Relaxed structures: GeBiSbTe4

Biaxial strain was applied to a sheet of GeBiSbTe4 in its plane. Positive strain is tensile. Only the atoms relaxed in the strained cells.

A sheet of GeBiSbTe4, relaxed in PBE (GPAW):
14
Lattice="4.2966 0 0 0 7.4551 0 0 0 24.1709" pbc="T T F"
Te 0 0.094 6.443
Te 2.148 3.644 6.508
Bi 2.148 6.224 8.174
Sb 0 2.476 8.251
Te 2.148 1.23 10.283
Te 0 4.981 10.267
Bi 2.148 3.718 12.33
Sb 0 0.01 12.354
Te 0 2.431 14.121
Te 2.148 6.256 14.091
Ge 2.148 1.234 16.331
Ge 0 4.979 16.304
Te 2.148 3.739 17.695
Te 0 7.44 17.721

A sheet of GeBiSbTe4, +1.2% biaxial strain in its plane, relaxed in PBE (GPAW):
14
Lattice="4.3492 0 0 0 7.5449 0 0 0 24.1709" pbc="T T F"
Te 0 0.095 6.51
Te 2.175 3.686 6.571
Bi 2.175 6.298 8.218
Sb 0 2.505 8.29
Te 2.175 1.247 10.302
Te 0 5.039 10.288
Sb 0 0.01 12.349
Bi 2.175 3.764 12.332
Te 0 2.457 14.094
Te 2.175 6.336 14.064
Ge 2.175 1.248 16.294
Ge 0 5.042 16.266
Te 2.175 3.786 17.635
Te 0 7.53 17.663

A sheet of GeBiSbTe4, +2.4% biaxial strain in its plane, relaxed in PBE (GPAW):
14
Lattice="4.4008 0 0 0 7.6344 0 0 0 24.1709" pbc="T T F"
Te 0 0.096 6.576
Te 2.2 3.728 6.633
Sb 0 2.533 8.329
Bi 2.2 6.371 8.26
Te 2.2 1.262 10.32
Te 0 5.098 10.307
Sb 0 0.01 12.345
Bi 2.2 3.808 12.333
Te 2.2 6.414 14.037
Te 0 2.482 14.066
Ge 0 5.106 16.229
Ge 2.2 1.263 16.257
Te 2.2 3.834 17.575
Te 0 7.619 17.607

A sheet of GeBiSbTe4, +4.8% biaxial strain in its plane, relaxed in PBE (GPAW):
14
Lattice="4.5039 0 0 0 7.8133 0 0 0 24.1709" pbc="T T F"
Te 0 0.097 6.714
Te 2.252 3.812 6.767
Bi 2.252 6.517 8.346
Sb 0 2.588 8.409
Te 2.252 1.293 10.363
Te 0 5.215 10.353
Sb 0 0.009 12.328
Bi 2.252 3.894 12.329
Te 0 2.528 14.005
Te 2.252 6.571 13.976
Ge 2.252 1.292 16.184
Ge 0 5.24 16.156
Te 2.252 3.932 17.451
Te 0 7.8 17.494
